Crystal record: SrSiSn3 (Fmm2)

This crystal was built from SrAlSn3 (Fmm2) by replacing Al by Si.

Method
The geometry is from PBEsol (our DFT code, 420 eV cutoff) under symmetry constraints. Values from the machine-learned potential PET-OMAD-S follow a separate relaxation.

Computing times, on virtual CPUs of a shared AMD EPYC server
Method | k-points | One run
PBEsol (our DFT code) | 8×8×8 | 56 s on 1 CPU
HSE06 (our DFT code) | 7×7×7 | 73 s on 4 CPUs
PET-OMAD-S | n/a | under 1 s on 1 CPU
One run is the wall time to compute the 5-atom cell from scratch, at fixed geometry with those k-points, plus any analysis of its bands, orbitals and charges, which differs between methods.

The plasma energy is the unscreened one, from the bands' slopes on the Fermi surface, which was sampled on a fine grid of its own, and not on the k-mesh. It is not the plasmon's energy, which is shifted by transitions between bands. Among metals that have been measured, Drude fits to optical data mostly come within 10% of such values for simple and noble metals. They are up to about 40% lower for transition metals and their compounds, and lower still for strongly correlated ones. The mean over directions is a root mean square. The product ρλ of resistivity and mean free path follows from the Fermi surface alone, which was sampled on a fine grid of its own, and not on the k-mesh. It assumes one mean free path λ for all electrons, and gives neither ρ nor λ by itself. The smaller it is, the less resistivity a thin film's or wire's surfaces add. As a guide to real films it is rough: among metals that have been measured, fits to resistivity against thickness match it for some, and are larger for most, at times tenfold. The mean over directions is a harmonic one.

Structure
The crystal is orthorhombic (Fmm2). Its primitive cell in fractional coordinates:
a, b, c = 6.271, 6.11, 5.291 Å; α, β, γ = 66.28°, 63.14°, 50.58°
Si 0.6606 0.6606 0.3394
Sr 0.9971 0.9971 0.0029
Sn 0.3898 0.3898 0.6102
Sn 0.2449 0.2449 0.2551
Sn 0.7449 0.7449 0.7551

Properties
Method | Formation energy (eV/atom) | Volume per atom (Å³) | Drude plasma energy (mean over directions), in eV | Resistivity times mean free path, ρλ (mean over directions), in 10⁻¹⁶ Ω m²
PBEsol | −0.211 | 27.55 | 5.48 | 14.8
PET-OMAD-S | −0.212 | 27.45 | n/a | n/a

It has no band gap in PBEsol. It has none in HSE06 either. SOGGA11 in the program VASP disagrees on the volume per atom, giving 29.85 Å³. r2SCAN in our DFT code has no result, as its relaxation didn't settle in 14 steps.

Stability
At 0 K, PBEsol finds an imaginary vibration in a supercell of 40 atoms, which may only come from too few k-points.